Trigonal HfTi4Cr2N7 from first principles

HfTi4Cr2N7 was modelled from ZrTi4V2N7 (R3m; itself made from TiN by substitution) by replacing Zr by Hf, then replacing V by Cr.

How was it computed?
The DFT code relaxed the cell in PBE, with the DFT code's soft PAW datasets, plane waves to 420 eV, Gaussian smearing of 0.1 eV. That geometry also served for r2SCAN. A copy was also relaxed with the machine-learned potential MACE-MPA-0.

Computing times, on virtual CPUs of a shared Intel Xeon (Granite Rapids) server
Method | k-points | One run
PBE | 11×11×11 | 95 s on 16 CPUs
r2SCAN | 11×11×11 | 1.8 min on 12 CPUs
MACE-MPA-0 | n/a | under 1 s on 1 CPU
One run is the wall time to compute the 14-atom cell from scratch, at fixed geometry with those k-points, plus any analysis of its bands, orbitals and charges, which differs between methods.

Bulk HfTi4Cr2N7 was computed with parallel spins. At its relaxed geometry under PBE, one antiparallel start ends about 40 meV per magnetic atom higher, and no other order was tried.

Where are the atoms?
data_HfTi4Cr2N7
_symmetry_space_group_name_H-M 'R3m'
_symmetry_Int_Tables_number 160
_cell_length_a 3.037
_cell_length_b 3.037
_cell_length_c 51.038
_cell_angle_alpha 90
_cell_angle_beta 90
_cell_angle_gamma 120
loop_
_atom_site_label
_atom_site_fract_x
_atom_site_fract_y
_atom_site_fract_z
N1 0 0 0.6451
N2 0 0 0.9305
N3 0 0 0.2105
N4 0 0 0.4963
N5 0 0 0.7849
N6 0 0 0.0735
N7 0 0 0.3595
Ti1 0 0 0.002
Ti2 0 0 0.288
Ti3 0 0 0.8527
Ti4 0 0 0.7168
Cr1 0 0 0.1418
Cr2 0 0 0.428
Hf1 0 0 0.5706

What is known of its stability?
At 0 K, MACE-MPA-0 finds no imaginary vibration in a supercell of 56 atoms.

What does the calculation predict?
Property | Method and value
Formation energy (eV/atom) | PBE gives −1.301, MACE-MPA-0 gives −1.371
Spin moment per atom (μB) | PBE gives 0.32, r2SCAN gives 0.33
Volume per atom (Å³) | PBE gives 9.70, MACE-MPA-0 gives 9.71
Bulk modulus (GPa) | MACE-MPA-0 gives 230

It has no band gap in PBE, and the states at the Fermi level are mainly Ti d and Cr d.